Crystal record: BaLa2Ru (R3m)

BaLa2Ru was built from BaLa2Co (R3m) by replacing Co by Ru.

Our DFT code relaxed the cell in r2SCAN, with our DFT code's soft PAW datasets, plane waves to 500 eV, Gaussian smearing of 0.1 eV. A copy was also relaxed with the hybrid HSE06 (our DFT code) and PBEsol (our DFT code).

Computing times, on virtual CPUs of a shared AMD EPYC server
Method | k-points | One run
r2SCAN (our DFT code) | 10×10×10 | 1.7 min on 1 CPU
PBEsol (our DFT code) | 10×10×10 | 62 s on 1 CPU
LAK (VASP) | 10×10×10 | not given
HSE06 (our DFT code) | 8×8×8 | 82 s on 8 CPUs
PBEsol+DMFT (w2dynamics) | 10×10×10 | not given
One run is the wall time to compute the 4-atom cell from scratch, at fixed geometry with those k-points, plus any analysis of its bands, orbitals and charges, which differs between methods. DMFT's k-points and times are for primitive cells, which can have fewer atoms, and one run covers its bands and all the iterations of its loop.

The Fermi velocity is from interpolated bands, which at times puts it 10 to 20% too low. HSE06 tends to make a metal's bands too wide and its moments too large, so a GGA is often nearer to measurement. The density of states is a broadened average over interpolated bands, and can be 20% or more from the value at the Fermi level itself.

The crystal is trigonal (R3m). Its primitive cell in JSON:
{"lattice_angstrom": [[-4.2455, 0.0, 0.0], [2.1227, -3.6767, 0.0], [2.1227, 1.2256, 10.0222]], "species": ["Ru", "Ba", "La", "La"], "fractional": [[0.3285, 0.1642, 0.4927], [0.0003, 0.0001, 0.0004], [0.5665, 0.7832, 0.3497], [0.0922, 0.5461, 0.6383]]}

Formation energy (eV/atom): r2SCAN gives −0.165, HSE06 gives −0.193, PBEsol gives −0.104
Volume per atom (Å³): r2SCAN gives 39.11, HSE06 gives 39.51, PBEsol gives 36.29
Density of states at E_F (states/eV per atom): r2SCAN gives 0.76, HSE06 gives 0.61, PBEsol gives 0.73
Highest phonon at Γ (cm⁻¹): r2SCAN gives 133, HSE06 gives 136, PBEsol gives 135
Mean Fermi velocity (10⁵ m/s): r2SCAN gives 2.8, HSE06 gives 3.0, PBEsol gives 2.5

It has no band gap in r2SCAN, and the states at the Fermi level are mainly La d and Ba d. It has none in HSE06 either. Dynamical mean-field theory (PBEsol+DMFT in w2dynamics; U = 4.7 eV and J = 0.62 eV on Ru d; no 4f states) describes the paramagnet at 600 K. Such results depend on U and J. The paramagnet is a Fermi liquid. It has a mass enhancement of 1.0 and no large unscreened d moment.

At 0 K, PBEsol finds no imaginary vibration at the zone centre.